Relaxed structures: K2PdS2

One point defect at a time was put into K2PdS2: S vacancy (site 1 of 2); Pd interstitial. The perfect cell has 30 atoms. Its lattice was held, and the atoms relaxed.

A neutral S vacancy (site 1 of 2) in K2PdS2 (Cmc21), 30-atom cell, relaxed in HSE06:
29
Lattice="5.4312 5.811 0 -5.4312 5.811 0 0 0 11.9249" pbc="T T T"
K 1.81 6.717 0.151
K -0.08 3.714 2.479
K -3.621 3.942 2.464
K -1.73 9.525 2.479
S -0.056 0.557 3.087
S -1.755 6.368 3.087
Pd -3.621 7.274 4.326
Pd 0.048 7.336 4.412
Pd 3.573 7.336 4.412
S 0.057 2.376 5.628
S -1.867 8.187 5.628
S 1.81 8.168 5.585
K -1.8 4.924 5.933
K -0.01 10.735 5.933
K 1.81 4.949 6.043
K -1.806 1.996 8.378
K 1.81 1.995 8.394
K -0.005 7.807 8.378
S -1.8 5.186 9.103
S -0.01 10.997 9.103
S 1.81 5.258 9.185
Pd -3.621 4.296 10.348
Pd 0.001 4.336 10.401
Pd 3.62 4.336 10.401
S -1.822 3.42 11.619
S 0.011 9.231 11.619
S 1.81 3.528 11.722
K 0.033 0.894 11.915
K -1.843 6.705 11.915

A neutral S vacancy (site 1 of 2) in K2PdS2 (Cmc21), 30-atom cell, relaxed in PBEsol:
29
Lattice="5.418 5.7286 0 -5.418 5.7286 0 0 0 11.7389" pbc="T T T"
K 1.806 6.624 0.162
K -0.075 3.682 2.441
K -3.612 3.884 2.44
K -1.731 9.41 2.441
S -0.056 0.562 3.035
S -1.75 6.291 3.035
Pd -3.612 7.175 4.256
Pd 0.043 7.232 4.338
Pd 3.569 7.232 4.338
S 0.054 2.334 5.541
S -1.86 8.063 5.541
S 1.806 8.052 5.504
K -1.797 4.846 5.833
K -0.009 10.575 5.833
K 1.806 4.878 5.921
K -1.804 1.958 8.259
K 1.806 1.963 8.284
K -0.002 7.687 8.259
S -1.795 5.104 8.953
S 1.806 5.18 9.038
S -0.011 10.833 8.953
Pd -3.612 4.233 10.188
Pd 0.001 4.272 10.243
Pd 3.611 4.272 10.243
S -1.819 3.375 11.447
S 0.013 9.104 11.447
S 1.806 3.475 11.543
K 0.032 0.887 11.715
K -1.838 6.616 11.715

A neutral S vacancy (site 1 of 2) in K2PdS2 (Cmc21), 30-atom cell, relaxed in r2SCAN:
29
Lattice="5.4378 5.7857 0 -5.4378 5.7857 0 0 0 11.8748" pbc="T T T"
K 1.813 6.666 0.177
K -0.077 3.687 2.474
K -3.625 3.892 2.465
K -1.736 9.473 2.474
S -0.057 0.542 3.061
S -1.756 6.327 3.061
Pd -3.625 7.245 4.306
Pd 0.046 7.305 4.388
Pd 3.58 7.305 4.388
S 0.058 2.379 5.615
S 1.813 8.147 5.563
S -1.871 8.165 5.615
K -1.804 4.917 5.901
K -0.008 10.703 5.901
K 1.813 4.951 5.998
K -1.809 2.004 8.353
K 1.813 2.012 8.381
K -0.004 7.79 8.353
S -1.802 5.177 9.05
S -0.01 10.963 9.05
S 1.813 5.255 9.139
Pd -3.625 4.273 10.301
Pd 0.001 4.315 10.358
Pd 3.624 4.315 10.358
S -1.825 3.385 11.579
S 0.012 9.171 11.579
S 1.813 3.491 11.681
K 0.037 0.873 11.852
K -1.85 6.658 11.852

A neutral Pd interstitial in K2PdS2 (Cmc21), 30-atom cell, relaxed in HSE06:
31
Lattice="5.4312 5.811 0 -5.4312 5.811 0 0 0 11.9249" pbc="T T T"
K 0.016 0.863 0.012
K -1.827 6.674 0.012
K 1.81 6.688 0.026
K 0.015 3.885 2.441
K 3.606 3.885 2.441
K -3.621 3.894 2.464
S -0.022 0.721 3.109
S -1.788 6.532 3.109
S 1.81 6.514 3.174
Pd -3.621 7.38 4.368
Pd 0.004 7.425 4.412
Pd 3.617 7.425 4.412
S 0.021 2.43 5.657
S -1.832 8.241 5.657
S 1.81 8.281 5.727
K -1.641 5.029 5.813
K -0.17 10.84 5.813
K 1.81 4.982 5.971
Pd -3.621 3.877 7.649
K -3.621 7.721 8.311
K -0.125 7.59 8.505
K 3.746 7.59 8.505
S -1.877 5.076 9.103
S 1.81 5.104 9.096
S 0.067 10.887 9.103
Pd -0.012 4.239 10.357
Pd 3.632 4.239 10.357
Pd -3.621 4.24 10.465
S 1.81 3.437 11.635
S -1.779 3.408 11.708
S -0.031 9.219 11.708

A neutral Pd interstitial in K2PdS2 (Cmc21), 30-atom cell, relaxed in PBEsol:
31
Lattice="5.418 5.7286 0 -5.418 5.7286 0 0 0 11.7389" pbc="T T T"
K 1.806 6.591 0.003
K -3.612 3.863 2.428
K 0.019 3.856 2.414
K 3.593 3.856 2.414
S -0.021 0.742 3.051
S -1.785 6.471 3.051
S 1.806 6.455 3.114
Pd -3.612 7.29 4.307
Pd 0.008 7.343 4.353
Pd 3.604 7.343 4.353
S 0.02 2.399 5.59
S -1.826 8.128 5.59
K -1.637 4.962 5.702
S 1.806 8.186 5.662
K -0.169 10.691 5.702
K 1.806 4.915 5.852
Pd -3.612 3.82 7.563
K -3.612 7.598 8.186
K -0.132 7.446 8.38
K 3.744 7.446 8.38
S -1.891 4.965 8.939
S 1.806 5.009 8.934
S 0.085 10.694 8.939
Pd -0.016 4.158 10.184
Pd 3.628 4.158 10.184
Pd -3.612 4.16 10.329
S -1.766 3.353 11.545
S 1.806 3.39 11.456
S -0.04 9.082 11.545
K 0.018 0.847 11.733
K -1.824 6.575 11.733

A neutral Pd interstitial in K2PdS2 (Cmc21), 30-atom cell, relaxed in r2SCAN:
31
Lattice="5.4378 5.7857 0 -5.4378 5.7857 0 0 0 11.8748" pbc="T T T"
K 1.813 6.634 0.013
K 0.017 3.855 2.445
K 3.608 3.855 2.445
K -3.625 3.866 2.462
S -0.017 0.707 3.081
S -1.796 6.493 3.081
S 1.813 6.48 3.144
Pd -3.625 7.348 4.357
Pd 0.006 7.402 4.393
Pd 3.619 7.402 4.393
S 0.021 2.434 5.654
S -1.833 8.22 5.654
S 1.813 8.279 5.715
K -1.633 5.028 5.787
K -0.18 10.814 5.787
K 1.813 4.982 5.931
Pd -3.625 3.88 7.626
K -3.625 7.71 8.295
K -0.132 7.571 8.48
K 3.757 7.571 8.48
S -1.882 5.059 9.042
S 1.813 5.1 9.042
S 0.069 10.844 9.042
Pd -0.013 4.212 10.309
Pd 3.638 4.212 10.309
Pd -3.625 4.21 10.423
S 1.813 3.399 11.594
S -1.781 3.368 11.667
S -0.032 9.153 11.667
K 0.017 0.834 11.873
K -1.83 6.62 11.873
